Relaxed structures: GaBPAs

In GaBPAs, one As atom in 7 was replaced by Si, S or Ge. All runs used one cell of 28 atoms, in which the atoms and the lattice relaxed.

Si substituting for As in GaBPAs (R3m), 1 in 7, relaxed in r2SCAN (VASP):
{"group": "R3", "cell": {"a": 9.444, "c": 18.22}, "sites": [["As", "9b", 0.0481, 0.8084, 0.298], ["As", "9b", 0.1451, 0.4266, 0.631], ["B", "3a", 0, 0, 0.5167], ["B", "9b", 0.0479, 0.8094, 0.184], ["B", "9b", 0.1431, 0.4285, 0.5171], ["Ga", "3a", 0, 0, 0.0231], ["Ga", "9b", 0.0445, 0.8177, 0.6897], ["Ga", "9b", 0.1416, 0.4264, 0.0225], ["P", "3a", 0, 0, 0.1514], ["P", "9b", 0.0478, 0.8092, 0.8177], ["P", "9b", 0.1429, 0.4286, 0.1506], ["Si", "3a", 0, 0, 0.627]]}

Si substituting for As in GaBPAs (R3m), 1 in 7, relaxed in PBEsol (VASP):
{"group": "R3", "cell": {"a": 9.382, "c": 18.235}, "sites": [["As", "9b", 0.0481, 0.8079, 0.4402], ["As", "9b", 0.1456, 0.4259, 0.7733], ["B", "3a", 0, 0, 0.6585], ["B", "9b", 0.048, 0.8094, 0.3265], ["B", "9b", 0.1432, 0.4284, 0.6597], ["Ga", "3a", 0, 0, 0.1666], ["Ga", "9b", 0.0439, 0.8187, 0.8336], ["Ga", "9b", 0.1414, 0.4262, 0.1658], ["P", "3a", 0, 0, 0.2947], ["P", "9b", 0.0478, 0.8093, 0.9611], ["P", "9b", 0.1429, 0.4287, 0.2937], ["Si", "3a", 0, 0, 0.7687]]}

S substituting for As in GaBPAs (R3m), 1 in 7, relaxed in r2SCAN (VASP):
{"group": "R3", "cell": {"a": 9.437, "c": 18.156}, "sites": [["As", "9b", 0.0536, 0.8128, 0.4401], ["As", "9b", 0.1425, 0.4264, 0.774], ["B", "3a", 0, 0, 0.6603], ["B", "9b", 0.0485, 0.8106, 0.3259], ["B", "9b", 0.1437, 0.4296, 0.6597], ["Ga", "3a", 0, 0, 0.166], ["Ga", "9b", 0.0459, 0.8112, 0.832], ["Ga", "9b", 0.1471, 0.4269, 0.1663], ["P", "3a", 0, 0, 0.2941], ["P", "9b", 0.0469, 0.8116, 0.9607], ["P", "9b", 0.1426, 0.4282, 0.2945], ["S", "3a", 0, 0, 0.7702]]}

S substituting for As in GaBPAs (R3m), 1 in 7, relaxed in PBEsol (VASP):
{"group": "R3", "cell": {"a": 9.375, "c": 18.165}, "sites": [["As", "9b", 0.0501, 0.2407, 0.036], ["As", "9b", 0.1471, 0.722, 0.3702], ["B", "3a", 0, 0, 0.4823], ["B", "9b", 0.0473, 0.2373, 0.1501], ["B", "9b", 0.1436, 0.715, 0.4841], ["Ga", "3a", 0, 0, 0.9762], ["Ga", "9b", 0.0555, 0.2404, 0.6426], ["Ga", "9b", 0.1454, 0.7119, 0.977], ["P", "3a", 0, 0, 0.8484], ["P", "9b", 0.0478, 0.2386, 0.5147], ["P", "9b", 0.1446, 0.7134, 0.8484], ["S", "3a", 0, 0, 0.3741]]}

Ge substituting for As in GaBPAs (R3m), 1 in 7, relaxed in r2SCAN (VASP):
{"group": "R3", "cell": {"a": 9.458, "c": 18.253}, "sites": [["As", "9b", 0.0512, 0.2396, 0.6073], ["As", "9b", 0.1421, 0.7145, 0.9401], ["B", "3a", 0, 0, 0.0563], ["B", "9b", 0.0484, 0.2385, 0.721], ["B", "9b", 0.1427, 0.7146, 0.0539], ["Ga", "3a", 0, 0, 0.5485], ["Ga", "9b", 0.0483, 0.2403, 0.2158], ["Ga", "9b", 0.1479, 0.712, 0.5478], ["Ge", "3a", 0, 0, 0.9439], ["P", "3a", 0, 0, 0.4201], ["P", "9b", 0.0476, 0.238, 0.0879], ["P", "9b", 0.1423, 0.7147, 0.4201]]}

Ge substituting for As in GaBPAs (R3m), 1 in 7, relaxed in PBEsol (VASP):
{"group": "R3", "cell": {"a": 9.396, "c": 18.266}, "sites": [["As", "9b", 0.0518, 0.24, 0.0364], ["As", "9b", 0.1416, 0.7145, 0.3693], ["B", "3a", 0, 0, 0.4856], ["B", "9b", 0.0484, 0.2385, 0.1499], ["B", "9b", 0.1427, 0.7147, 0.4829], ["Ga", "3a", 0, 0, 0.9764], ["Ga", "9b", 0.0481, 0.2404, 0.6438], ["Ga", "9b", 0.1488, 0.7118, 0.9754], ["Ge", "3a", 0, 0, 0.3735], ["P", "3a", 0, 0, 0.8482], ["P", "9b", 0.0476, 0.238, 0.5161], ["P", "9b", 0.1424, 0.7147, 0.8482]]}
